Crystal record: WMoIrCu (Pmm2)

The starting structure is that of WIr (Pmma), with 1/2 of the W replaced by Mo and 1/2 of the Ir replaced by Cu in one ordered arrangement.

Method
VASP relaxed the cell in PBEsol, with PBE PAW potentials (Cu, Mo_sv, W_sv, Ir), a 500 eV cutoff, Gaussian smearing of 0.1 eV. A copy was also relaxed with the machine-learned potential SevenNet-0.

Computing times, on virtual CPUs of a shared server
Method | k-points | One run
PBEsol (VASP) | 14×9×8 | 4.2 min on 1 CPU
LAK (VASP) | 14×9×8 | 8.3 min on 2 CPUs
SevenNet-0 | n/a | under 1 s on 1 CPU
One run is the wall time to compute the 4-atom cell from scratch, at fixed geometry with those k-points, plus any analysis of its bands, orbitals and charges, which differs between methods.

The plasma energy is the unscreened one, from the bands' slopes on the Fermi surface, which was sampled on a fine grid of its own, and not on the k-mesh. It is not the plasmon's energy, which is shifted by transitions between bands. Among metals that have been measured, Drude fits to optical data mostly come within 10% of such values for simple and noble metals. They are up to about 40% lower for transition metals and their compounds, and lower still for strongly correlated ones. The mean over directions is a root mean square. Spin-orbit coupling can matter with Ir and W: in tests on metals with 5d elements, it lowered the plasma energy by 5% typically and 17% at most. The product ρλ of resistivity and mean free path follows from the Fermi surface alone, which was sampled on a fine grid of its own, and not on the k-mesh. It assumes one mean free path λ for all electrons, and gives neither ρ nor λ by itself. The smaller it is, the less resistivity a thin film's or wire's surfaces add. As a guide to real films it is rough: among metals that have been measured, fits to resistivity against thickness match it for some, and are larger for most, at times tenfold. The mean over directions is a harmonic one. Spin-orbit coupling can matter with Ir and W: in tests on W and Pt, it raised ρλ by 10 to 25%.

Structure
The crystal is orthorhombic (Pmm2). Its primitive cell in extended XYZ format, in Å:
4
Lattice="2.7144 0 0 0 4.3582 0 0 0 4.7763" pbc="T T T"
Cu 1.357 0 3.183
Mo 0 2.179 3.948
W 0 0 0.782
Ir 1.357 2.179 1.639

Properties
Formation energy (eV/atom): PBEsol gives −0.028, SevenNet-0 gives −0.104
Volume per atom (Å³): PBEsol gives 14.13, SevenNet-0 gives 14.47
Drude plasma energy (mean over directions), in eV: PBEsol gives 5.03
Resistivity times mean free path, ρλ (mean over directions), in 10⁻¹⁶ Ω m²: PBEsol gives 9.39

It has no band gap in PBEsol, and the states at the Fermi level are mainly Mo d and W d.

Stability
At 0 K, SevenNet-0 finds almost no stiffness against one strain.